Relaxed structures: GaAlAsSb

In GaAlAsSb, every Al atom was replaced by B or In. Each began in the structure of GaAlAsSb, and the atoms and the lattice relaxed within its symmetry.

GaBAsSb (R3m), unstable to distortion according to a learned potential, relaxed in PBE (VASP):
{"group": "R3m", "cell": {"a": 3.338, "c": 25.268}, "sites": [["As", "3a", 0, 0, 0.6363], ["B", "3a", 0, 0, 0.9952], ["Ga", "3a", 0, 0, 0.5296], ["Sb", "3a", 0, 0, 0.0889]]}
